Relaxed structures: TaGe2

The amount of Zn in TaGe2 was varied, by putting it in place of one Ge atom in cells of 27 and 9 atoms. In each cell the atoms and the lattice relaxed.

TaGe2 (P6222), relaxed in LAK (VASP):
{"group": "P6_222", "cell": {"a": 5.021, "c": 6.808}, "sites": [["Ge", "6j", 0.1631, 0.3263, 0.5], ["Ta", "3d", 0, 0.5, "1/6"]]}

Zn substituting for Ge in TaGe2 (P6222), 5.56% Zn, relaxed in PBEsol (GPAW):
27
Lattice="-2.454 -4.271 6.7564 4.9355 0 6.7667 -2.454 4.271 6.7564" pbc="T T T"
Ge 0.005 -1.34 3.38
Ta -1.224 -2.149 5.636
Ge 1.212 -0.688 5.633
Ge -1.159 0.714 5.574
Ge -1.285 -3.557 7.942
Ta 1.235 -2.133 7.898
Ge -1.23 -0.703 7.874
Ge 3.733 -0.688 7.893
Ge 1.206 0.679 7.901
Ta -1.221 2.122 7.881
Zn -2.449 -2.84 10.136
Ge -0.071 -1.447 10.139
Ta 2.452 -0.025 10.145
Ta -2.449 0.069 10.136
Ge 0.012 1.399 10.145
Ta 0.039 4.246 10.138
Ge 1.285 -3.592 12.382
Ge -3.669 -0.703 12.398
Ge 1.226 -0.696 12.373
Ge -1.188 0.699 12.404
Ta 1.256 2.138 12.385
Ta -1.182 -2.137 12.455
Ta 1.218 -2.137 14.585
Ge 1.225 0.699 14.635
Ge -1.189 -0.696 14.666
Ge 0.107 -1.447 16.9
Ge 0.025 1.399 16.894

Zn substituting for Ge in TaGe2 (P6222), 16.7% Zn, relaxed in PBEsol (GPAW):
9
Lattice="4.9074 0 0.0204 -2.4537 4.2655 -0.0102 0.0272 0 6.7817" pbc="T T T"
Ta 3.617 2.104 1.094
Ge 1.141 0.688 1.188
Ge 1.204 3.56 1.152
Ta 2.467 0.056 3.401
Zn 0.014 1.451 3.391
Ge 2.467 2.85 3.401
Ge 3.793 0.688 5.615
Ge -1.177 3.56 5.63
Ta 1.318 2.104 5.708

Zn substituting for Ge in TaGe2 (P6222), 16.7% Zn, relaxed in LAK (VASP):
9
Lattice="4.9873 0 0.021 -2.4937 4.3348 -0.0105 0.0281 0 6.865" pbc="T T T"
Ta 3.663 2.135 1.099
Ge 1.152 0.69 1.2
Ge 1.233 3.623 1.171
Ta 2.508 0.07 3.443
Zn 0.014 1.47 3.433
Ge 2.508 2.903 3.443
Ge 3.863 0.69 5.686
Ge -1.205 3.623 5.694
Ta 1.353 2.135 5.787
